Relaxed structures: Mg2Rh3In

One point defect at a time was put into Mg2Rh3In: Mg-on-Rh antisite (next to 4 In and 4 Mg); Mg-on-Rh antisite (next to 2 In and 6 Mg); In vacancy. The perfect cell has 54 atoms. Its lattice was held, and the atoms relaxed.

A neutral Mg-on-Rh antisite (next to 4 In and 4 Mg) in Mg2Rh3In (Cmmm), 54-atom cell, relaxed in r2SCAN:
{"group": "Cmmm", "cell": {"a": 13.249, "b": 13.25, "c": 9.434}, "sites": [["In", "2a", 0, 0, 0], ["In", "4i", 0, 0.3348, 0], ["In", "4k", 0, 0, 0.3342], ["In", "8n", 0, 0.3272, 0.3276], ["Mg", "2c", 0, 0.5, 0.5], ["Mg", "4g", 0.1674, 0.5, 0], ["Mg", "8o", 0.1753, 0.5, 0.3245], ["Mg", "8p", 0.1683, 0.1671, 0], ["Mg", "16r", 0.1684, 0.1673, 0.3342], ["Rh", "4h", 0.1684, 0, 0.5], ["Rh", "4j", 0, 0.1666, 0.5], ["Rh", "4l", 0, 0.5, 0.1759], ["Rh", "8n", 0, 0.1647, 0.1641], ["Rh", "8o", 0.1661, 0, 0.1647], ["Rh", "8q", 0.1631, 0.3395, 0.5], ["Rh", "16r", 0.168, 0.3334, 0.1662]]}

A neutral Mg-on-Rh antisite (next to 4 In and 4 Mg) in Mg2Rh3In (Cmmm), 54-atom cell, relaxed in PBEsol:
{"group": "Cmmm", "cell": {"a": 13.198, "b": 13.199, "c": 9.407}, "sites": [["In", "2a", 0, 0, 0], ["In", "4i", 0, 0.3347, 0], ["In", "4k", 0, 0, 0.3342], ["In", "8n", 0, 0.3273, 0.3277], ["Mg", "2c", 0, 0.5, 0.5], ["Mg", "4g", 0.1674, 0.5, 0], ["Mg", "8o", 0.1751, 0.5, 0.3246], ["Mg", "8p", 0.1683, 0.167, 0], ["Mg", "16r", 0.1684, 0.1673, 0.3343], ["Rh", "4h", 0.1682, 0, 0.5], ["Rh", "4j", 0, 0.1666, 0.5], ["Rh", "4l", 0, 0.5, 0.1753], ["Rh", "8n", 0, 0.1646, 0.1641], ["Rh", "8o", 0.1658, 0, 0.1647], ["Rh", "8q", 0.1629, 0.3394, 0.5], ["Rh", "16r", 0.1678, 0.3333, 0.1662]]}

A neutral Mg-on-Rh antisite (next to 2 In and 6 Mg) in Mg2Rh3In (Cmmm), 54-atom cell, relaxed in r2SCAN:
{"group": "Amm2", "cell": {"a": 9.434, "b": 13.25, "c": 13.249}, "sites": [["In", "2b", 0.5, 0, 0.3346], ["In", "4c", 0.1711, 0, 0.3269], ["In", "4e", 0.5, 0.1672, 0.8326], ["In", "8f", 0.1657, 0.1671, 0.8325], ["Mg", "2a", 0, 0, 0.5063], ["Mg", "2b", 0.5, 0, 0.0009], ["Mg", "2b", 0.5, 0, 0.6642], ["Mg", "4c", 0.1659, 0, 0.0011], ["Mg", "4c", 0.1766, 0, 0.674], ["Mg", "4e", 0.5, 0.166, 0.5014], ["Mg", "4e", 0.5, 0.1672, 0.1655], ["Mg", "8f", 0.1659, 0.1671, 0.1655], ["Mg", "8f", 0.1752, 0.175, 0.5012], ["Rh", "2a", 0, 0, 0.1644], ["Rh", "2a", 0, 0, 0.8334], ["Rh", "4c", 0.3236, 0, 0.5009], ["Rh", "4c", 0.3353, 0, 0.8358], ["Rh", "4c", 0.3362, 0, 0.163], ["Rh", "4d", 0, 0.1612, 0.6603], ["Rh", "4d", 0, 0.163, 0.3382], ["Rh", "4d", 0, 0.1664, 0.0009], ["Rh", "8f", 0.3334, 0.1667, 0.3333], ["Rh", "8f", 0.3334, 0.1668, 0.6654], ["Rh", "8f", 0.3355, 0.1642, 0.0009]]}

A neutral Mg-on-Rh antisite (next to 2 In and 6 Mg) in Mg2Rh3In (Cmmm), 54-atom cell, relaxed in PBEsol:
{"group": "Amm2", "cell": {"a": 9.407, "b": 13.199, "c": 13.198}, "sites": [["In", "2b", 0.5, 0, 0.3345], ["In", "4c", 0.1711, 0, 0.327], ["In", "4e", 0.5, 0.1672, 0.8326], ["In", "8f", 0.1658, 0.1671, 0.8325], ["Mg", "2a", 0, 0, 0.506], ["Mg", "2b", 0.5, 0, 0.0008], ["Mg", "2b", 0.5, 0, 0.6643], ["Mg", "4c", 0.1659, 0, 0.0011], ["Mg", "4c", 0.1764, 0, 0.6739], ["Mg", "4e", 0.5, 0.166, 0.5013], ["Mg", "4e", 0.5, 0.1672, 0.1655], ["Mg", "8f", 0.1659, 0.167, 0.1655], ["Mg", "8f", 0.175, 0.1748, 0.5012], ["Rh", "2a", 0, 0, 0.1646], ["Rh", "2a", 0, 0, 0.8333], ["Rh", "4c", 0.324, 0, 0.5006], ["Rh", "4c", 0.3354, 0, 0.8358], ["Rh", "4c", 0.3363, 0, 0.1631], ["Rh", "4d", 0, 0.1616, 0.6609], ["Rh", "4d", 0, 0.1631, 0.338], ["Rh", "4d", 0, 0.1664, 0.0006], ["Rh", "8f", 0.3333, 0.1667, 0.3333], ["Rh", "8f", 0.3334, 0.1667, 0.6657], ["Rh", "8f", 0.3356, 0.1641, 0.0007]]}

A neutral In vacancy in Mg2Rh3In (Cmmm), 54-atom cell, relaxed in r2SCAN:
{"group": "Cmmm", "cell": {"a": 13.249, "b": 13.25, "c": 9.434}, "sites": [["In", "4i", 0, 0.3336, 0], ["In", "4k", 0, 0, 0.326], ["In", "8n", 0, 0.331, 0.3322], ["Mg", "4g", 0.1676, 0.5, 0], ["Mg", "8o", 0.1705, 0.5, 0.3315], ["Mg", "8p", 0.1668, 0.1662, 0], ["Mg", "16r", 0.1671, 0.1657, 0.3316], ["Rh", "2c", 0, 0.5, 0.5], ["Rh", "4h", 0.1659, 0, 0.5], ["Rh", "4j", 0, 0.1644, 0.5], ["Rh", "4l", 0, 0.5, 0.1684], ["Rh", "8n", 0, 0.1634, 0.1602], ["Rh", "8o", 0.1641, 0, 0.1587], ["Rh", "8q", 0.1685, 0.3328, 0.5], ["Rh", "16r", 0.1685, 0.3329, 0.1658]]}

A neutral In vacancy in Mg2Rh3In (Cmmm), 54-atom cell, relaxed in PBEsol:
{"group": "Cmmm", "cell": {"a": 13.198, "b": 13.199, "c": 9.407}, "sites": [["In", "4i", 0, 0.3336, 0], ["In", "4k", 0, 0, 0.3265], ["In", "8n", 0, 0.3308, 0.3322], ["Mg", "4g", 0.1676, 0.5, 0], ["Mg", "8o", 0.1706, 0.5, 0.3314], ["Mg", "8p", 0.1669, 0.1665, 0], ["Mg", "16r", 0.1669, 0.1656, 0.3314], ["Rh", "2c", 0, 0.5, 0.5], ["Rh", "4h", 0.1656, 0, 0.5], ["Rh", "4j", 0, 0.1644, 0.5], ["Rh", "4l", 0, 0.5, 0.1685], ["Rh", "8n", 0, 0.1629, 0.1595], ["Rh", "8o", 0.163, 0, 0.1576], ["Rh", "8q", 0.1682, 0.3327, 0.5], ["Rh", "16r", 0.1681, 0.3329, 0.1659]]}
